Ge4SPoTe2 (Fmm2)

This crystal was derived from Ge4SSeTe2 (Fmm2) by replacing Se by Po.

HSE06: hybrid DFT (VASP), gave the structure
r2SCAN: meta-GGA DFT (VASP), relaxed for itself

Computing times, on virtual CPUs of a shared Intel Xeon server
Method | k-points | One run
HSE06 (VASP) | 3×3×3 | 16 min on 16 CPUs
r2SCAN (VASP) | 7×7×7 | 4.1 min on 8 CPUs
MS-B86bl (VASP) | 7×7×7 | 6.9 min on 4 CPUs
revTPSS (VASP) | 7×7×7 | 11 min on 1 CPU
One run is the wall time to compute the 8-atom cell from scratch, at fixed geometry with those k-points, plus any analysis of its bands, orbitals and charges, which differs between methods. Semilocal runs correct the energies, forces and stresses of HSE06 (VASP) for a coarse k-mesh, and a single run's time leaves them out.

Spin-orbit coupling is left out of the properties listed below, though the crystal holds Te. The formation energy's elemental references include the S8 molecule. Spin-orbit coupling splits the 6p bands of Po by 2 eV or more, so the gaps, masses and densities of states of a method without it are rough. The HSE06 k-mesh is coarse, which can put its gap about 0.05 eV off.

Property | Method and value
Band gap (eV) | HSE06 gives 0.46, r2SCAN gives 0.31
Formation energy (eV/atom) | HSE06 gives −0.021, r2SCAN gives −0.011
Volume per atom (Å³) | HSE06 gives 26.94, r2SCAN gives 27.21
Harmonic-mean electron mass (m_e) | r2SCAN gives 0.180

In HSE06 the gap is nearly direct. PBEsol in the program VASP disagrees on the band gap, giving 0.00 eV. Local-orbital vdW-DF-cx in the program SIESTA disagrees on the formation energy, giving −0.146 eV/atom.

At 0 K, the machine-learned potential PET-MAD-S 1.6 finds it unstable, with imaginary vibration at the zone centre (down to 66i cm⁻¹).

The crystal is orthorhombic (Fmm2). Its primitive cell in JSON:
{"lattice_angstrom": [[0.0, 5.9148, 4.4535], [4.0911, 0.0, 4.4535], [4.0911, 5.9148, 0.0]], "species": ["S", "Ge", "Ge", "Ge", "Ge", "Po", "Te", "Te"], "fractional": [[0.4462, 0.4462, 0.5538], [0.2682, 0.7559, 0.2441], [0.7559, 0.2682, 0.7318], [0.0499, 0.4882, 0.9501], [0.4882, 0.0499, 0.5118], [0.9782, 0.9782, 0.0218], [0.2239, 0.2239, 0.2761], [0.7239, 0.7239, 0.7761]]}